Crystal record: AuGeBi (P3m1)

AuGeBi was derived from AuSnBi (P3m1) by replacing Sn by Ge.

PBEsol: plane-wave DFT (our DFT code), gave the structure
HSE06: hybrid DFT (our DFT code), relaxed for itself
r2SCAN: meta-GGA DFT (our DFT code), relaxed for itself

Computing times, on virtual CPUs of a shared AMD EPYC server
Method | k-points | One run
PBEsol (our DFT code) | 10×10×7 | 34 s on 1 CPU
v2-sregTM (VASP) | 10×10×7 | not given
r2SCAN (our DFT code) | 10×10×7 | 26 s on 1 CPU
HSE06 (our DFT code) | 8×8×6 | 80 s on 2 CPUs
One run is the wall time to compute the 3-atom cell from scratch, at fixed geometry with those k-points, plus any analysis of its bands, orbitals and charges, which differs between methods.

The Fermi velocity is from interpolated bands, which at times puts it 10 to 20% too low. HSE06 tends to make a metal's bands too wide and its moments too large, so a GGA is often nearer to measurement. The density of states is a broadened average over interpolated bands, and can be 20% or more from the value at the Fermi level itself.

Property | Method and value
Formation energy (eV/atom) | PBEsol gives 0.039, HSE06 gives 0.146, r2SCAN gives 0.129
Volume per atom (Å³) | PBEsol gives 23.11, HSE06 gives 23.67, r2SCAN gives 23.63
Bulk modulus (GPa) | HSE06 gives 43, r2SCAN gives 45
Density of states at E_F (states/eV per atom) | PBEsol gives 0.46, HSE06 gives 0.41, r2SCAN gives 0.45
Shear modulus (GPa) | HSE06 gives 13, r2SCAN gives 8
Debye temperature from elasticity (K) | HSE06 gives 124, r2SCAN gives 99
Highest phonon at Γ (cm⁻¹) | PBEsol gives 158, HSE06 gives 155, r2SCAN gives 149
Mean Fermi velocity (10⁵ m/s) | PBEsol gives 10.9, HSE06 gives 11.5, r2SCAN gives 11.3

It has no band gap in PBEsol, and the states at the Fermi level are mainly Bi p and Ge p. It has none in HSE06 either. The machine-learned potential PET-OMat-S has no result, as it relaxes the crystal to another structure.

At 0 K, PBEsol finds almost no stiffness against one strain, though local-orbital PBEsol in the program SIESTA finds no imaginary vibration at the zone centre. In PBEsol it is unstable against its elements.

The crystal is trigonal (P3m1). Its primitive cell in POSCAR format:
AuGeBi
1.0
4.0389 0 0
-2.0195 3.4978 0
0 0 4.907
Ge Au Bi
1 1 1
Direct
0.3333 0.6667 0.2524
0 0 0.0289
0.6667 0.3333 0.6815